Cu3InSb2 (I4/mmm)

This crystal was derived from Au3InSb2 (I4/mmm) by replacing Au by Cu.

The geometry is from r2SCAN (our DFT code, 500 eV cutoff) under symmetry constraints. Values from the hybrid HSE06 (our DFT code), PBEsol (our DFT code) and the machine-learned potential PET-OMat-S follow a separate relaxation.

Computing times, on virtual CPUs of a shared AMD EPYC server
Method | k-points | One run
r2SCAN (our DFT code) | 12×12×12 | 1.7 min on 1 CPU
PBEsol (our DFT code) | 12×12×12 | 50 s on 1 CPU
r2SCAN+rVV10 (VASP) | 12×12×12 | not given
TM (VASP) | 12×12×12 | not given
HSE06 (our DFT code) | 10×10×10 | 50 s on 16 CPUs
PET-OMat-S | n/a | under 1 s on 1 CPU
One run is the wall time to compute the 6-atom cell from scratch, at fixed geometry with those k-points, plus any analysis of its bands, orbitals and charges, which differs between methods.

A machine-learned potential finds that this structure, once disturbed, distorts and gains at least 52 meV per atom. HSE06 tends to make a metal's bands too wide and its moments too large, so a GGA is often nearer to measurement. The density of states is a broadened average over interpolated bands, and can be 20% or more from the value at the Fermi level itself.

Tetragonal, I4/mmm (No. 139), with a = 3.712 Å, c = 17.047 Å
In 2b (0, 0, 1/2)
Sb 4e (0, 0, 0.1517)
Cu 2a (0, 0, 0), 4e (0, 0, 0.3078)

At 0 K, PBEsol finds a vibration that is very soft or unstable. In r2SCAN it is unstable against its elements.

Method | Formation energy (eV/atom) | Volume per atom (Å³) | Density of states at E_F (states/eV per atom) | Highest phonon at Γ (cm⁻¹)
r2SCAN | 0.165 | 19.57 | 0.37 | 208
HSE06 | 0.120 | 19.89 | 0.34 | 215
PBEsol | 0.158 | 19.04 | 0.38 | 218
PET-OMat-S | 0.148 | 20.06 | n/a | 188

It has no band gap in r2SCAN. It has none in HSE06 either.